Crystal record: IrPtGe2 (P4/mmm)

This crystal was modelled from RuPtGe2 (P4/mmm; itself made from CoSi by substitution) by replacing Ru by Ir.

We optimised the atoms and lattice with plane-wave r2SCAN in our DFT code, keeping the symmetry. For comparison we relaxed it with PBEsol (our DFT code), the machine-learned potential MACE-MPA-0 and MS2 (VASP).

Computing times, on virtual CPUs of a shared Intel Xeon (Granite Rapids) server
Method | k-points | One run
r2SCAN (our DFT code) | 11×11×6 | 43 s on 1 CPU
r2SCAN (VASP) | 11×11×6 | not given
PBEsol (our DFT code) | 11×11×6 | 23 s on 1 CPU
MS2 (VASP) | 11×11×6 | not given
MACE-MPA-0 | n/a | under 1 s on 1 CPU
One run is the wall time to compute the 4-atom cell from scratch, at fixed geometry with those k-points, plus any analysis of its bands, orbitals and charges, which differs between methods.

A machine-learned potential finds that this structure, once disturbed, distorts and gains at least 231 meV per atom. The density of states is a broadened average over interpolated bands, and can be 20% or more from the value at the Fermi level itself. The Fermi velocity is from interpolated bands, which at times puts it 10 to 20% too low.

data_IrPtGe2
_symmetry_space_group_name_H-M 'P4/mmm'
_symmetry_Int_Tables_number 123
_cell_length_a 3.255
_cell_length_b 3.255
_cell_length_c 5.708
_cell_angle_alpha 90
_cell_angle_beta 90
_cell_angle_gamma 90
loop_
_atom_site_label
_atom_site_fract_x
_atom_site_fract_y
_atom_site_fract_z
Ge1 0.5 0.5 0.2427
Ir1 0 0 0
Pt1 0 0 0.5

At 0 K, PBEsol finds almost no stiffness against one strain, though local-orbital PBE in the program CP2K finds no imaginary vibration at the zone centre. In r2SCAN it is unstable against its elements.

Property | r2SCAN | PBEsol | MACE-MPA-0 | MS2
Formation energy (eV/atom) | 0.072 | −0.049 | −0.014 | −0.053
Volume per atom (Å³) | 15.12 | 14.92 | 15.62 | 14.66
Density of states at E_F (states/eV per atom) | 0.53 | 0.62 | n/a | 0.61
Highest phonon at Γ (cm⁻¹) | n/a | 222 | 186 | n/a
Mean Fermi velocity (10⁵ m/s) | 6.2 | 5.3 | n/a | 5.4

It has no band gap in r2SCAN.